Relaxed structures from a DFT study of Sb on In's site in ZnInGaO4 (R3m); ordered model

They can include metastable forms, forms that only their symmetry keeps from distorting, and reference structures, such as a clean host or a free molecule. Many lattices were held, and may come from another functional.

A supercell with the defect (9 Ga, 8 In, 36 O, 1 Sb and 9 Zn atoms, charge +2), relaxed in r2SCAN:
63
Lattice="-4.9757 -8.6182 0 -9.9514 0 0 3.3171 -3.8303 -8.603" pbc="T T T"
Zn -3.33 -9.559 -8.582
Zn -4.968 -6.72 -8.582
Zn -1.671 -6.708 -8.547
O -1.665 -10.513 -8.099
O -4.962 -4.801 -8.099
O 1.648 -4.792 -8.08
O -8.295 -10.533 -8.041
O -4.969 -10.527 -8.027
O -6.626 -7.656 -8.028
O -3.332 -7.668 -8.013
O 0.006 -7.665 -8.049
O -1.661 -4.779 -8.049
O -6.631 -3.829 -6.171
Ga -11.609 -10.548 -6.144
Ga -8.304 -10.541 -6.067
Ga -4.969 -10.54 -6.054
Ga -9.954 -7.66 -6.08
Ga -6.636 -7.653 -6.054
Ga -3.314 -7.66 -6.056
O -1.658 -6.704 -6.104
Ga -8.28 -4.781 -6.139
Ga -4.988 -4.78 -6.144
Ga -1.659 -4.792 -6.08
O -9.978 -9.59 -6.037
O -6.638 -9.579 -6.032
O -3.292 -9.593 -6.026
O -8.296 -6.679 -6.033
O -4.977 -6.674 -6.025
O -3.342 -3.847 -6.037
O 0.02 -3.847 -6.033
O -9.96 -7.656 -4.122
O -3.309 -7.656 -4.113
O -6.635 -7.632 -4.078
O -1.658 -4.798 -4.122
O -8.134 -4.697 -4.084
O -5.133 -4.695 -4.08
O -6.633 -2.098 -4.08
O -3.345 -1.931 -4.081
O 0.024 -1.931 -4.078
In -13.272 -9.561 -3.058
In -9.944 -9.56 -3.06
In -8.307 -6.715 -3.064
In -4.965 -6.714 -3.059
In -9.968 -3.837 -3.064
In -3.299 -3.832 -3.061
In -6.636 -9.577 -3.034
In -11.605 -6.7 -3.046
Sb -6.631 -3.829 -3.034
O -11.605 -8.648 -2.02
O -8.298 -8.61 -1.985
O -4.968 -8.614 -1.993
O -9.918 -5.726 -2.002
O -3.34 -5.726 -2.02
O -6.636 -5.567 -2.006
O -8.139 -2.964 -2.006
O -5.13 -2.961 -1.993
O -1.654 -2.881 -1.985
Zn -11.6 -8.611 -0.034
Zn -8.298 -8.608 -0.013
Zn -4.978 -8.618 -0.026
Zn -9.947 -5.742 -0.001
Zn -3.308 -5.738 -0.034
Zn -1.654 -2.88 -0.013

A supercell with the defect (25 Ga, 24 In, 100 O, 1 Sb and 25 Zn atoms, charge +2), relaxed in r2SCAN:
175
Lattice="-8.2929 -4.7879 8.603 0 9.5758 8.603 -8.2929 4.7879 -8.603" pbc="T T T"
Ga -9.933 3.841 -6.148
Ga -6.652 3.841 -6.148
O -8.293 4.788 -6.147
Ga -8.293 6.683 -6.148
O -9.791 3.923 -4.069
O -6.795 3.923 -4.069
O -8.293 6.518 -4.069
In -13.276 1.911 -3.073
In -3.31 1.911 -3.073
In -8.293 10.542 -3.073
In -9.966 1.898 -3.049
In -6.62 1.898 -3.049
In -11.632 4.784 -3.049
Sb -8.293 4.788 -3.019
In -4.953 4.784 -3.049
In -9.959 7.682 -3.049
In -6.626 7.682 -3.049
O -11.581 2.889 -2.007
O -5.004 2.889 -2.007
O -8.293 3.052 -1.988
O -9.796 5.656 -1.988
O -6.79 5.656 -1.988
O -8.293 8.585 -2.007
Zn -9.957 -0.003 0.006
Zn -6.628 -0.003 0.006
Zn -11.622 2.866 -0.009
Zn -4.963 2.866 -0.009
Zn -3.311 5.742 0.006
Zn -8.293 8.633 -0.009
Zn -4.976 8.625 0.006
Zn -8.293 2.882 0.06
Zn -9.943 5.741 0.06
Zn -6.642 5.741 0.06
O -9.956 1.926 0.549
O -6.629 1.926 0.549
O -11.603 4.779 0.549
O -4.982 4.779 0.549
O -9.94 7.66 0.549
O -6.646 7.66 0.549
O -13.284 1.907 0.571
O -3.302 1.907 0.571
O -8.293 4.788 0.584
O -8.293 10.551 0.571
Ga -11.619 -0.958 2.523
Ga -8.293 -0.954 2.523
Ga -4.966 -0.958 2.523
O -9.962 0.003 2.506
O -6.623 0.003 2.506
Ga -13.289 1.903 2.541
Ga -9.96 1.914 2.539
Ga -6.625 1.914 2.539
Ga -3.296 1.903 2.541
O -11.634 2.859 2.528
O -8.293 2.866 2.511
O -4.951 2.859 2.528
Ga -14.932 4.78 2.523
Ga -11.616 4.781 2.539
Ga -4.969 4.781 2.539
Ga -1.653 4.78 2.523
O -13.271 5.735 2.506
O -9.957 5.749 2.511
O -6.628 5.749 2.511
O -3.314 5.735 2.506
Ga -13.265 7.659 2.523
Ga -9.948 7.67 2.539
Ga -6.637 7.67 2.539
Ga -3.32 7.659 2.523
O -11.602 8.626 2.506
O -8.293 8.646 2.528
O -4.983 8.626 2.506
Ga -11.606 10.542 2.523
Ga -4.98 10.542 2.523
Ga -8.293 10.558 2.541
O -13.307 -0.016 2.577
O -3.278 -0.016 2.577
O -14.961 2.848 2.577
O -1.624 2.848 2.577
Ga -8.293 4.788 2.563
O -9.946 11.533 2.577
O -6.639 11.533 2.577
O -11.621 -0.955 4.479
O -4.964 -0.955 4.479
O -8.293 -0.948 4.473
O -13.301 1.896 4.523
O -9.958 1.917 4.492
O -6.627 1.917 4.492
O -3.284 1.896 4.523
O -14.93 4.777 4.479
O -11.612 4.781 4.492
O -8.293 4.788 4.497
O -4.973 4.781 4.492
O -1.655 4.777 4.479
O -13.26 7.656 4.473
O -9.946 7.666 4.492
O -6.639 7.666 4.492
O -3.325 7.656 4.473
O -11.602 10.542 4.479
O -4.984 10.542 4.479
O -8.293 10.571 4.523
In -8.293 -2.872 5.524
In -14.926 8.618 5.524
In -1.659 8.618 5.524
In -9.948 0.003 5.554
In -6.637 0.003 5.554
In -11.605 2.876 5.576
In -8.293 2.872 5.574
In -4.981 2.876 5.576
In -13.264 5.747 5.554
In -9.952 5.746 5.574
In -6.633 5.746 5.574
In -3.321 5.747 5.554
In -11.609 8.614 5.554
In -8.293 8.612 5.576
In -4.976 8.614 5.554
O -9.959 -1.917 6.596
O -6.627 -1.917 6.596
O -8.293 0.95 6.625
O -11.628 0.952 6.629
O -4.957 0.952 6.629
O -13.283 3.817 6.63
O -9.953 3.829 6.629
O -6.632 3.829 6.629
O -3.302 3.817 6.63
O -14.933 6.698 6.596
O -11.617 6.707 6.625
O -8.293 6.705 6.629
O -4.969 6.707 6.625
O -1.653 6.698 6.596
O -13.267 9.583 6.596
O -9.947 9.595 6.63
O -6.638 9.595 6.629
O -3.319 9.583 6.595
Zn -9.956 -1.919 8.554
Zn -6.629 -1.919 8.554
Zn -8.293 0.947 8.598
Zn -4.981 0.954 8.609
Zn -9.952 3.83 8.602
Zn -6.633 3.83 8.602
Zn -3.317 3.838 8.609
Zn -14.933 6.701 8.554
Zn -11.619 6.709 8.598
Zn -8.293 6.704 8.602
Zn -4.966 6.709 8.598
Zn -1.653 6.701 8.554
Zn -13.269 9.582 8.554
Zn -3.316 9.582 8.554
O -8.293 -2.872 9.117
O -14.927 8.618 9.117
O -1.659 8.618 9.117
O -9.952 -0.028 9.164
O -6.633 -0.028 9.164
O -11.617 2.869 9.158
O -8.293 2.862 9.152
O -4.968 2.869 9.158
O -13.294 5.759 9.164
O -9.96 5.751 9.152
O -6.625 5.751 9.152
O -3.292 5.759 9.164
O -11.634 8.634 9.164
O -8.293 8.627 9.158
O -4.951 8.633 9.164
O -8.293 0.95 11.111
Ga -8.293 2.872 11.117
O -9.954 3.829 11.105
O -6.631 3.829 11.105
Ga -9.952 5.746 11.117
Ga -6.633 5.746 11.117
O -11.616 6.707 11.111
O -8.293 6.707 11.105
O -4.969 6.707 11.111
O -8.293 2.87 13.066
O -9.953 5.747 13.066
O -6.632 5.747 13.066
O -8.293 4.788 15.184
Zn -8.293 4.788 17.135

A supercell with the defect (9 Ga, 8 In, 36 O, 1 Sb and 9 Zn atoms, charge +2), relaxed in HSE06:
63
Lattice="-4.9688 -8.6062 0 -9.9376 0 0 3.3125 -3.825 -8.6122" pbc="T T T"
Zn -3.325 -9.543 -8.597
Zn -4.959 -6.712 -8.597
Zn -1.67 -6.7 -8.561
O -1.662 -10.5 -8.105
O -4.956 -4.794 -8.104
O 1.648 -4.785 -8.086
O -8.282 -10.518 -8.042
O -4.962 -10.512 -8.029
O -3.327 -7.657 -8.009
O 0.006 -7.654 -8.049
O -6.617 -7.646 -8.029
O -1.658 -4.772 -8.049
Ga -11.592 -10.535 -6.156
Ga -8.267 -4.773 -6.15
Ga -4.981 -4.772 -6.155
O -6.62 -3.823 -6.17
Ga -8.292 -10.526 -6.071
Ga -4.961 -10.526 -6.058
Ga -9.941 -7.649 -6.084
Ga -6.627 -7.64 -6.058
Ga -3.309 -7.648 -6.058
O -1.655 -6.694 -6.101
Ga -1.657 -4.785 -6.084
O -9.965 -9.579 -6.039
O -6.629 -9.565 -6.03
O -3.284 -9.582 -6.028
O -8.284 -6.666 -6.036
O -4.971 -6.66 -6.027
O -3.34 -3.842 -6.039
O 0.023 -3.842 -6.036
O -9.943 -7.646 -4.126
O -6.626 -7.619 -4.079
O -3.306 -7.647 -4.118
O -1.656 -4.789 -4.126
O -8.117 -4.687 -4.081
O -5.13 -4.685 -4.076
O -6.623 -2.101 -4.076
O -3.341 -1.929 -4.081
O 0.026 -1.929 -4.079
In -13.252 -9.549 -3.07
In -9.93 -9.547 -3.07
In -11.588 -6.691 -3.063
In -8.295 -6.704 -3.074
In -4.958 -6.703 -3.07
In -9.953 -3.832 -3.074
In -3.295 -3.827 -3.07
In -6.626 -9.563 -3.044
Sb -6.621 -3.823 -3.042
O -11.588 -8.634 -2.038
O -8.287 -8.598 -2.001
O -4.96 -8.601 -2.012
O -9.904 -5.718 -2.02
O -3.334 -5.719 -2.038
O -6.627 -5.552 -2.02
O -8.122 -2.963 -2.02
O -5.128 -2.961 -2.006
O -1.651 -2.878 -2.001
Zn -11.583 -8.599 -0.043
Zn -8.287 -8.596 -0.021
Zn -4.97 -8.606 -0.038
Zn -9.933 -5.734 -0.008
Zn -3.302 -5.73 -0.043
Zn -1.651 -2.876 -0.021

A supercell with the defect (9 Ga, 8 In, 36 O, 1 Sb and 9 Zn atoms, charge +2), relaxed in PBEsol:
63
Lattice="-4.9748 -8.6167 0 -9.9497 0 0 3.3166 -3.8296 -8.5971" pbc="T T T"
Zn -3.329 -9.558 -8.575
Zn -4.968 -6.719 -8.576
Zn -1.669 -6.707 -8.542
O -1.663 -10.513 -8.1
O -4.962 -4.798 -8.1
O 1.65 -4.79 -8.081
O -8.293 -10.531 -8.039
O -4.968 -10.526 -8.027
O -6.626 -7.654 -8.027
O -3.331 -7.666 -8.013
O 0.008 -7.663 -8.048
O -1.66 -4.776 -8.048
O -6.629 -3.828 -6.162
Ga -11.605 -10.545 -6.145
Ga -8.301 -10.538 -6.064
Ga -4.967 -10.539 -6.053
Ga -9.952 -7.659 -6.078
Ga -6.635 -7.651 -6.052
Ga -3.313 -7.658 -6.054
O -1.658 -6.703 -6.107
Ga -8.279 -4.781 -6.14
Ga -4.985 -4.779 -6.145
Ga -1.658 -4.791 -6.078
O -9.975 -9.589 -6.035
O -6.636 -9.577 -6.032
O -3.29 -9.592 -6.026
O -8.294 -6.677 -6.032
O -4.976 -6.672 -6.025
O -3.341 -3.846 -6.035
O 0.021 -3.846 -6.032
O -9.958 -7.654 -4.12
O -3.308 -7.655 -4.111
O -6.634 -7.632 -4.076
O -1.658 -4.798 -4.12
O -8.143 -4.702 -4.083
O -5.121 -4.7 -4.078
O -6.631 -2.086 -4.079
O -3.342 -1.93 -4.078
O 0.024 -1.93 -4.076
In -13.269 -9.559 -3.057
In -9.942 -9.557 -3.058
In -8.306 -6.714 -3.061
In -4.963 -6.713 -3.057
In -9.967 -3.836 -3.062
In -3.297 -3.832 -3.058
In -6.634 -9.575 -3.034
In -11.603 -6.699 -3.044
Sb -6.63 -3.828 -3.032
O -11.603 -8.644 -2.018
O -8.296 -8.609 -1.984
O -4.967 -8.612 -1.995
O -9.918 -5.726 -1.999
O -3.338 -5.727 -2.018
O -6.634 -5.577 -2
O -8.148 -2.957 -2.001
O -5.118 -2.955 -1.986
O -1.654 -2.88 -1.985
Zn -11.597 -8.609 -0.036
Zn -8.296 -8.606 -0.016
Zn -4.976 -8.616 -0.031
Zn -9.946 -5.741 -0.002
Zn -3.306 -5.737 -0.036
Zn -1.653 -2.879 -0.016
